Crystal record: Tm2Ni12As7 (P-6)

The starting structure is Materials Project mp-972759.

VASP relaxed the atoms and the lattice in PBE, with PBE PAW potentials (Ni_pv, As, Tm_3), a 520 eV cutoff, Gaussian smearing of 0.1 eV and 3×3×7 k-points along the computed cell's own vectors. The spins are collinear and spin–orbit coupling is left out, so no moment has an orbital part. An atom's moment is the part within a sphere round it, so the atoms' moments needn't add up to the cell's.

Computing times, on virtual CPUs of a shared server
Method | k-points | Work | Runs | Total CPU time
PBE (VASP) | 3×3×7 | 1 cell of 21 atoms, relaxed | 4 | 3.5 h
A total includes any relaxation, mostly from another method's geometry, and further runs for band edges, spin states, other properties or references, whose cells and meshes can differ.

The 4f electrons of Tm are frozen in the core, as in Tm³⁺, so no computed moment includes theirs. By Hund's rules the free ion has 7 μB, from spin and orbit together, and a crystal's field can lower that. The PBE formation energy is against the pure elements, each relaxed by the same method, and has no fitted corrections. In a test on known compounds, such values lay typically 0.05 eV per atom from measured enthalpies, and over 0.18 in one case of ten. It doesn't show whether the crystal is stable against other compounds.

The crystal is hexagonal, P-6 (No. 174), with a = 9.332 Å, c = 3.813 Å. These and the sites are of the conventional cell, and the computed one has 21 atoms.

Element | Site | Position | Spin moment in PBE, without the 4f electrons of Tm (μB)
Ni | 3j | 0.3856, 0.2042, 0 | 0.00
Ni | 3k | 0.2408, 0.2845, 1/2 | 0.00
Ni | 3j | 0.1063, 0.3908, 0 | 0.00
Ni | 3k | 0.5517, 0.1230, 1/2 | 0.00
As | 1e | 2/3, 1/3, 0 | 0.00
As | 3k | 0.2581, 0.0352, 1/2 | 0.00
As | 3j | 0.0710, 0.6191, 0 | 0.00
Tm | 1a | 0, 0, 0 | 0.00
Tm | 1d | 1/3, 2/3, 1/2 | 0.00

Net spin moment of the 21-atom cell, without the 4f electrons of Tm: PBE gives 0.00 μB
Formation energy: PBE gives −0.522 eV/atom
Volume: PBE gives 13.70 Å³ per atom

In PBE the state given has no atom with a moment of 0.1 μB or more, and no gap or one of under 0.1 eV. Its spins started with sizes of 1.5 μB on Ni. The crystal was first relaxed from a start with parallel spins, and two other patterns of signs were then tried at that geometry. Both ended with much the same moments as the first. An order that wasn't tried may lie lower. The relaxation kept the symmetry of the atoms and their starting spins. Any distortions of under 0.02 Å were then averaged out.